Relaxed structures: Hf2Nb2VC5

In Hf2Nb2VC5, one V atom in 4 was replaced by Ti, Mo or W. All runs used one cell of 40 atoms, in which the atoms and the lattice relaxed.

Hf2Nb2VC5 (R3m), relaxed in r2SCAN:
{"group": "R3m", "cell": {"a": 3.177, "c": 38.645}, "sites": [["C", "3a", 0, 0, 0.0949], ["C", "3a", 0, 0, 0.3024], ["C", "3a", 0, 0, 0.4985], ["C", "3a", 0, 0, 0.7023], ["C", "3a", 0, 0, 0.9023], ["Hf", "3a", 0, 0, 0.1999], ["Hf", "3a", 0, 0, 0.7963], ["Nb", "3a", 0, 0, 0.0029], ["Nb", "3a", 0, 0, 0.6023], ["V", "3a", 0, 0, 0.3982]]}

Hf2Nb2VC5 (R3m), relaxed in HSE06:
{"group": "R3m", "cell": {"a": 3.162, "c": 38.483}, "sites": [["C", "3a", 0, 0, 0.0943], ["C", "3a", 0, 0, 0.3026], ["C", "3a", 0, 0, 0.4984], ["C", "3a", 0, 0, 0.7023], ["C", "3a", 0, 0, 0.9027], ["Hf", "3a", 0, 0, 0.2001], ["Hf", "3a", 0, 0, 0.7961], ["Nb", "3a", 0, 0, 0.003], ["Nb", "3a", 0, 0, 0.6025], ["V", "3a", 0, 0, 0.3979]]}

Hf2Nb2VC5 (R3m), relaxed in HSE12:
{"group": "R3m", "cell": {"a": 3.159, "c": 38.446}, "sites": [["C", "3a", 0, 0, 0.0972], ["C", "3a", 0, 0, 0.2976], ["C", "3a", 0, 0, 0.5016], ["C", "3a", 0, 0, 0.6974], ["C", "3a", 0, 0, 0.9058], ["Hf", "3a", 0, 0, 0.2039], ["Hf", "3a", 0, 0, 0.7999], ["Nb", "3a", 0, 0, 0.3975], ["Nb", "3a", 0, 0, 0.9969], ["V", "3a", 0, 0, 0.6022]]}

Ti substituting for V in Hf2Nb2VC5 (R3m), 1 in 4, relaxed in r2SCAN:
{"group": "R3m", "cell": {"a": 6.364, "c": 38.741}, "sites": [["C", "3a", 0, 0, 0.0951], ["C", "3a", 0, 0, 0.3021], ["C", "3a", 0, 0, 0.4987], ["C", "3a", 0, 0, 0.702], ["C", "3a", 0, 0, 0.9023], ["C", "9b", 0, 0.5, 0.9023], ["C", "9b", 0.0005, 0.5003, 0.3021], ["C", "9b", 0.0033, 0.5017, 0.7018], ["C", "9b", 0.1668, 0.3336, 0.8321], ["C", "9b", 0.1683, 0.3367, 0.4288], ["Hf", "3a", 0, 0, 0.2], ["Hf", "3a", 0, 0, 0.7967], ["Hf", "9b", 0.0003, 0.5002, 0.7966], ["Hf", "9b", 0.1667, 0.3333, 0.5334], ["Nb", "3a", 0, 0, 0.0022], ["Nb", "3a", 0, 0, 0.6024], ["Nb", "9b", 0.1667, 0.3334, 0.9356], ["Nb", "9b", 0.167, 0.334, 0.3358], ["Ti", "3a", 0, 0, 0.3985], ["V", "9b", 0.1677, 0.3354, 0.7315]]}

Ti substituting for V in Hf2Nb2VC5 (R3m), 1 in 4, relaxed in PBEsol:
{"group": "R3m", "cell": {"a": 6.318, "c": 38.468}, "sites": [["C", "3a", 0, 0, 0.0013], ["C", "3a", 0, 0, 0.1978], ["C", "3a", 0, 0, 0.4051], ["C", "3a", 0, 0, 0.5976], ["C", "3a", 0, 0, 0.7978], ["C", "9b", 0.0003, 0.5001, 0.0013], ["C", "9b", 0.0037, 0.5019, 0.4048], ["C", "9b", 0.1667, 0.3333, 0.9309], ["C", "9b", 0.1669, 0.3338, 0.5311], ["C", "9b", 0.1684, 0.3367, 0.1314], ["Hf", "3a", 0, 0, 0.2999], ["Hf", "3a", 0, 0, 0.7033], ["Hf", "9b", 0.1667, 0.3334, 0.6332], ["Hf", "9b", 0.1668, 0.3336, 0.0368], ["Nb", "3a", 0, 0, 0.4978], ["Nb", "3a", 0, 0, 0.8975], ["Nb", "9b", 0.0001, 0.5, 0.8976], ["Nb", "9b", 0.0005, 0.5002, 0.4975], ["Ti", "3a", 0, 0, 0.1016], ["V", "9b", 0.0018, 0.5009, 0.1019]]}

Ti substituting for V in Hf2Nb2VC5 (R3m), 1 in 4, relaxed in HSE06:
{"group": "R3m", "cell": {"a": 6.336, "c": 38.57}, "sites": [["C", "3a", 0, 0, 0.2021], ["C", "3a", 0, 0, 0.4027], ["C", "3a", 0, 0, 0.5945], ["C", "3a", 0, 0, 0.8023], ["C", "3a", 0, 0, 0.9987], ["C", "9b", 0, 0.5, 0.4028], ["C", "9b", 0.0006, 0.5003, 0.8023], ["C", "9b", 0.0038, 0.5019, 0.2018], ["C", "9b", 0.1668, 0.3337, 0.332], ["C", "9b", 0.1685, 0.3371, 0.9282], ["Hf", "3a", 0, 0, 0.2965], ["Hf", "3a", 0, 0, 0.7001], ["Hf", "9b", 0.0003, 0.5002, 0.2965], ["Hf", "9b", 0.1667, 0.3334, 0.0335], ["Nb", "3a", 0, 0, 0.1027], ["Nb", "3a", 0, 0, 0.5022], ["Nb", "9b", 0.1667, 0.3335, 0.4359], ["Nb", "9b", 0.167, 0.3341, 0.8359], ["Ti", "3a", 0, 0, 0.8982], ["V", "9b", 0.1678, 0.3355, 0.2311]]}

Ti substituting for V in Hf2Nb2VC5 (R3m), 1 in 4, relaxed in HSE12:
{"group": "R3m", "cell": {"a": 6.33, "c": 38.522}, "sites": [["C", "3a", 0, 0, 0.0972], ["C", "3a", 0, 0, 0.2978], ["C", "3a", 0, 0, 0.5013], ["C", "3a", 0, 0, 0.6977], ["C", "3a", 0, 0, 0.9057], ["C", "9b", 0.0004, 0.5002, 0.5013], ["C", "9b", 0.0038, 0.5019, 0.9052], ["C", "9b", 0.1667, 0.3333, 0.4305], ["C", "9b", 0.167, 0.3339, 0.031], ["C", "9b", 0.1686, 0.3373, 0.6315], ["Hf", "3a", 0, 0, 0.2035], ["Hf", "3a", 0, 0, 0.7999], ["Hf", "9b", 0.0001, 0.5, 0.7998], ["Hf", "9b", 0.1668, 0.3337, 0.5369], ["Nb", "3a", 0, 0, 0.3972], ["Nb", "3a", 0, 0, 0.9978], ["Nb", "9b", 0.0002, 0.5001, 0.3974], ["Nb", "9b", 0.0008, 0.5004, 0.9974], ["Ti", "3a", 0, 0, 0.6018], ["V", "9b", 0.0024, 0.5012, 0.6023]]}

Mo substituting for V in Hf2Nb2VC5 (R3m), 1 in 4, relaxed in r2SCAN:
{"group": "R3m", "cell": {"a": 6.372, "c": 38.685}, "sites": [["C", "3a", 0, 0, 0.0948], ["C", "3a", 0, 0, 0.3023], ["C", "3a", 0, 0, 0.4984], ["C", "3a", 0, 0, 0.7022], ["C", "3a", 0, 0, 0.9022], ["C", "9b", 0.0001, 0.5, 0.9023], ["C", "9b", 0.0035, 0.5017, 0.7018], ["C", "9b", 0.1671, 0.3342, 0.832], ["C", "9b", 0.1672, 0.3345, 0.6355], ["C", "9b", 0.1702, 0.3404, 0.4288], ["Hf", "3a", 0, 0, 0.2003], ["Hf", "3a", 0, 0, 0.7978], ["Hf", "9b", 0.0005, 0.5002, 0.2001], ["Hf", "9b", 0.0014, 0.5007, 0.7962], ["Mo", "3a", 0, 0, 0.3964], ["Nb", "3a", 0, 0, 0.0045], ["Nb", "3a", 0, 0, 0.6015], ["Nb", "9b", 0.0015, 0.5008, 0.6024], ["Nb", "9b", 0.1707, 0.3414, 0.3355], ["V", "9b", 0.0193, 0.5097, 0.3986]]}

Mo substituting for V in Hf2Nb2VC5 (R3m), 1 in 4, relaxed in PBEsol:
{"group": "R3m", "cell": {"a": 6.325, "c": 38.428}, "sites": [["C", "3a", 0, 0, 0.0977], ["C", "3a", 0, 0, 0.2978], ["C", "3a", 0, 0, 0.5016], ["C", "3a", 0, 0, 0.6975], ["C", "3a", 0, 0, 0.9058], ["C", "9b", 0.001, 0.5005, 0.5014], ["C", "9b", 0.0011, 0.5005, 0.6978], ["C", "9b", 0.0059, 0.503, 0.9047], ["C", "9b", 0.1668, 0.3335, 0.4309], ["C", "9b", 0.1689, 0.3377, 0.6314], ["Hf", "3a", 0, 0, 0.2026], ["Hf", "3a", 0, 0, 0.7997], ["Hf", "9b", 0.1668, 0.3337, 0.1332], ["Hf", "9b", 0.1673, 0.3346, 0.537], ["Mo", "3a", 0, 0, 0.6029], ["Nb", "3a", 0, 0, 0.3981], ["Nb", "3a", 0, 0, 0.9963], ["Nb", "9b", 0.0068, 0.5034, 0.9977], ["Nb", "9b", 0.1672, 0.3344, 0.7309], ["V", "9b", 0.1747, 0.3493, 0.935]]}

Mo substituting for V in Hf2Nb2VC5 (R3m), 1 in 4, relaxed in HSE06:
{"group": "R3m", "cell": {"a": 6.346, "c": 38.51}, "sites": [["C", "3a", 0, 0, 0.0017], ["C", "3a", 0, 0, 0.1975], ["C", "3a", 0, 0, 0.406], ["C", "3a", 0, 0, 0.5974], ["C", "3a", 0, 0, 0.798], ["C", "9b", 0.0011, 0.5006, 0.0014], ["C", "9b", 0.0015, 0.5007, 0.1977], ["C", "9b", 0.0085, 0.5042, 0.4051], ["C", "9b", 0.1667, 0.3335, 0.9305], ["C", "9b", 0.1686, 0.3373, 0.1315], ["Hf", "3a", 0, 0, 0.2996], ["Hf", "3a", 0, 0, 0.7021], ["Hf", "9b", 0.167, 0.334, 0.6332], ["Hf", "9b", 0.1675, 0.335, 0.0375], ["Mo", "3a", 0, 0, 0.1042], ["Nb", "3a", 0, 0, 0.4953], ["Nb", "3a", 0, 0, 0.8982], ["Nb", "9b", 0.0085, 0.5043, 0.4975], ["Nb", "9b", 0.1672, 0.3345, 0.2307], ["V", "9b", 0.1785, 0.3571, 0.4351]]}

W substituting for V in Hf2Nb2VC5 (R3m), 1 in 4, relaxed in r2SCAN:
{"group": "R3m", "cell": {"a": 6.37, "c": 38.707}, "sites": [["C", "3a", 0, 0, 0.2021], ["C", "3a", 0, 0, 0.4021], ["C", "3a", 0, 0, 0.5948], ["C", "3a", 0, 0, 0.8023], ["C", "3a", 0, 0, 0.9985], ["C", "9b", 0.0001, 0.5, 0.4023], ["C", "9b", 0.0011, 0.5005, 0.2019], ["C", "9b", 0.167, 0.3341, 0.332], ["C", "9b", 0.1674, 0.3347, 0.1354], ["C", "9b", 0.1687, 0.3373, 0.9288], ["Hf", "3a", 0, 0, 0.2974], ["Hf", "3a", 0, 0, 0.7003], ["Hf", "9b", 0.0002, 0.5001, 0.7001], ["Hf", "9b", 0.0018, 0.5009, 0.2964], ["Nb", "3a", 0, 0, 0.1015], ["Nb", "3a", 0, 0, 0.5046], ["Nb", "9b", 0.002, 0.501, 0.1025], ["Nb", "9b", 0.1715, 0.343, 0.8353], ["V", "9b", 0.0186, 0.5093, 0.8984], ["W", "3a", 0, 0, 0.8969]]}

W substituting for V in Hf2Nb2VC5 (R3m), 1 in 4, relaxed in PBEsol:
{"group": "R3m", "cell": {"a": 6.323, "c": 38.454}, "sites": [["C", "3a", 0, 0, 0.0978], ["C", "3a", 0, 0, 0.2978], ["C", "3a", 0, 0, 0.5015], ["C", "3a", 0, 0, 0.6976], ["C", "3a", 0, 0, 0.9058], ["C", "9b", 0.0009, 0.5004, 0.5014], ["C", "9b", 0.0012, 0.5006, 0.6979], ["C", "9b", 0.0038, 0.5019, 0.9047], ["C", "9b", 0.1668, 0.3335, 0.4309], ["C", "9b", 0.1679, 0.3359, 0.6313], ["Hf", "3a", 0, 0, 0.2028], ["Hf", "3a", 0, 0, 0.7996], ["Hf", "9b", 0.1667, 0.3335, 0.1332], ["Hf", "9b", 0.1675, 0.335, 0.5368], ["Nb", "3a", 0, 0, 0.3982], ["Nb", "3a", 0, 0, 0.9962], ["Nb", "9b", 0.0082, 0.5041, 0.9979], ["Nb", "9b", 0.1675, 0.3349, 0.7309], ["V", "9b", 0.1748, 0.3495, 0.9351], ["W", "3a", 0, 0, 0.6026]]}

W substituting for V in Hf2Nb2VC5 (R3m), 1 in 4, relaxed in HSE06:
{"group": "R3m", "cell": {"a": 6.344, "c": 38.542}, "sites": [["C", "3a", 0, 0, 0.202], ["C", "3a", 0, 0, 0.4026], ["C", "3a", 0, 0, 0.5941], ["C", "3a", 0, 0, 0.8025], ["C", "3a", 0, 0, 0.9984], ["C", "9b", 0.0002, 0.5001, 0.4028], ["C", "9b", 0.002, 0.501, 0.2019], ["C", "9b", 0.1671, 0.3343, 0.3319], ["C", "9b", 0.1675, 0.335, 0.1356], ["C", "9b", 0.1696, 0.3392, 0.9283], ["Hf", "3a", 0, 0, 0.2976], ["Hf", "3a", 0, 0, 0.7004], ["Hf", "9b", 0.0005, 0.5002, 0.7002], ["Hf", "9b", 0.0021, 0.501, 0.2961], ["Nb", "3a", 0, 0, 0.1018], ["Nb", "3a", 0, 0, 0.5047], ["Nb", "9b", 0.0015, 0.5008, 0.1026], ["Nb", "9b", 0.1718, 0.3436, 0.8356], ["V", "9b", 0.0229, 0.5114, 0.8981], ["W", "3a", 0, 0, 0.8964]]}

W substituting for V in Hf2Nb2VC5 (R3m), 1 in 4, relaxed in HSE12:
{"group": "R3m", "cell": {"a": 6.34, "c": 38.498}, "sites": [["C", "3a", 0, 0, 0.0016], ["C", "3a", 0, 0, 0.1975], ["C", "3a", 0, 0, 0.406], ["C", "3a", 0, 0, 0.5974], ["C", "3a", 0, 0, 0.798], ["C", "9b", 0.0011, 0.5005, 0.0014], ["C", "9b", 0.0018, 0.5009, 0.1977], ["C", "9b", 0.0068, 0.5034, 0.4051], ["C", "9b", 0.1668, 0.3335, 0.9305], ["C", "9b", 0.1677, 0.3355, 0.1314], ["Hf", "3a", 0, 0, 0.2996], ["Hf", "3a", 0, 0, 0.7023], ["Hf", "9b", 0.167, 0.3339, 0.6332], ["Hf", "9b", 0.1678, 0.3355, 0.0374], ["Nb", "3a", 0, 0, 0.4951], ["Nb", "3a", 0, 0, 0.8982], ["Nb", "9b", 0.0108, 0.5054, 0.4976], ["Nb", "9b", 0.1675, 0.335, 0.2307], ["V", "9b", 0.1793, 0.3587, 0.4352], ["W", "3a", 0, 0, 0.104]]}
